Relaxed structures: H2Zn2SiO5

In H2Zn2SiO5, every Zn atom was replaced by Mg, Cd or Hg. Each began in the structure of H2Zn2SiO5, and the atoms and the lattice relaxed within its symmetry.

H2Zn2SiO5 (Imm2), relaxed in r2SCAN (VASP):
{"group": "Imm2", "cell": {"a": 8.418, "b": 10.748, "c": 5.085}, "sites": [["H", "4c", 0.0895, 0.5, 0.8493], ["H", "4c", 0.1205, 0.5, 0.3213], ["O", "2a", 0, 0, 0.4037], ["O", "2b", 0, 0.5, 0.9706], ["O", "4c", 0.194, 0.5, 0.4684], ["O", "4d", 0, 0.1643, 0.8074], ["O", "8e", 0.1603, 0.2055, 0.3638], ["Si", "4d", 0, 0.1461, 0.4909], ["Zn", "8e", 0.204, 0.1619, 0.9974]]}

H2Zn2SiO5 (Imm2), relaxed in PBEsol (VASP):
{"group": "Imm2", "cell": {"a": 8.427, "b": 10.768, "c": 5.063}, "sites": [["H", "4c", 0.09, 0, 0.8473], ["H", "4c", 0.1187, 0, 0.3192], ["O", "2a", 0, 0, 0.972], ["O", "2b", 0, 0.5, 0.3984], ["O", "4c", 0.1913, 0, 0.4716], ["O", "4d", 0, 0.3369, 0.8103], ["O", "8e", 0.1614, 0.2941, 0.3641], ["Si", "4d", 0, 0.3539, 0.4904], ["Zn", "8e", 0.2045, 0.3393, 0.9974]]}

H2Mg2SiO5 (Imm2), relaxed in r2SCAN (VASP):
{"group": "Imm2", "cell": {"a": 8.47, "b": 10.726, "c": 5.065}, "sites": [["H", "4c", 0.0889, 0, 0.8387], ["H", "4c", 0.1187, 0, 0.3283], ["Mg", "8e", 0.2025, 0.3375, 0.999], ["O", "2a", 0, 0, 0.9611], ["O", "2b", 0, 0.5, 0.3976], ["O", "4c", 0.197, 0, 0.4678], ["O", "4d", 0, 0.3389, 0.8104], ["O", "8e", 0.1588, 0.2928, 0.366], ["Si", "4d", 0, 0.3535, 0.4922]]}

H2Cd2SiO5 (Imm2), unstable to distortion according to a learned potential, relaxed in PBEsol (VASP):
{"group": "Imm2", "cell": {"a": 8.926, "b": 11.667, "c": 5.35}, "sites": [["Cd", "8e", 0.2127, 0.3399, 0.9931], ["H", "4c", 0.0843, 0, 0.8377], ["H", "4c", 0.1079, 0, 0.3163], ["O", "2a", 0, 0, 0.9567], ["O", "2b", 0, 0.5, 0.4097], ["O", "4c", 0.1687, 0, 0.4693], ["O", "4d", 0, 0.3472, 0.7975], ["O", "8e", 0.1538, 0.3074, 0.3811], ["Si", "4d", 0, 0.3639, 0.4946]]}

H2Hg2SiO5 (Imm2), unstable to distortion according to a learned potential, relaxed in PBEsol (VASP):
{"group": "Imm2", "cell": {"a": 8.77, "b": 12.107, "c": 5.464}, "sites": [["H", "4c", 0.0871, 0.5, 0.8772], ["H", "4c", 0.1054, 0.5, 0.3106], ["Hg", "8e", 0.2259, 0.1613, 0.9768], ["O", "2a", 0, 0, 0.4261], ["O", "2b", 0, 0.5, 0.9899], ["O", "4c", 0.1618, 0.5, 0.4667], ["O", "4d", 0, 0.1577, 0.7861], ["O", "8e", 0.1586, 0.183, 0.3764], ["Si", "4d", 0, 0.1323, 0.4918]]}

H2Cd2SiO5 (Imm2), held on the lattice of H2Zn2SiO5, relaxed in r2SCAN (VASP):
{"group": "Imm2", "cell": {"a": 8.419, "b": 10.747, "c": 5.085}, "sites": [["Cd", "8e", 0.2184, 0.1465, 0.0467], ["H", "4c", 0.0851, 0.5, 0.7497], ["H", "4c", 0.116, 0.5, 0.2109], ["O", "2a", 0, 0, 0.3919], ["O", "2b", 0, 0.5, 0.879], ["O", "4c", 0.1499, 0.5, 0.3921], ["O", "4d", 0, 0.1369, 0.8499], ["O", "8e", 0.1653, 0.1901, 0.4387], ["Si", "4d", 0, 0.1344, 0.5378]]}

H2Cd2SiO5 (Imm2), held on the lattice of H2Zn2SiO5, relaxed in PBEsol (VASP):
{"group": "Imm2", "cell": {"a": 8.427, "b": 10.767, "c": 5.063}, "sites": [["Cd", "8e", 0.2182, 0.3528, 0.0396], ["H", "4c", 0.0861, 0, 0.7614], ["H", "4c", 0.1118, 0, 0.219], ["O", "2a", 0, 0, 0.8934], ["O", "2b", 0, 0.5, 0.3798], ["O", "4c", 0.1465, 0, 0.4037], ["O", "4d", 0, 0.3646, 0.8467], ["O", "8e", 0.1674, 0.3109, 0.4346], ["Si", "4d", 0, 0.3661, 0.5312]]}
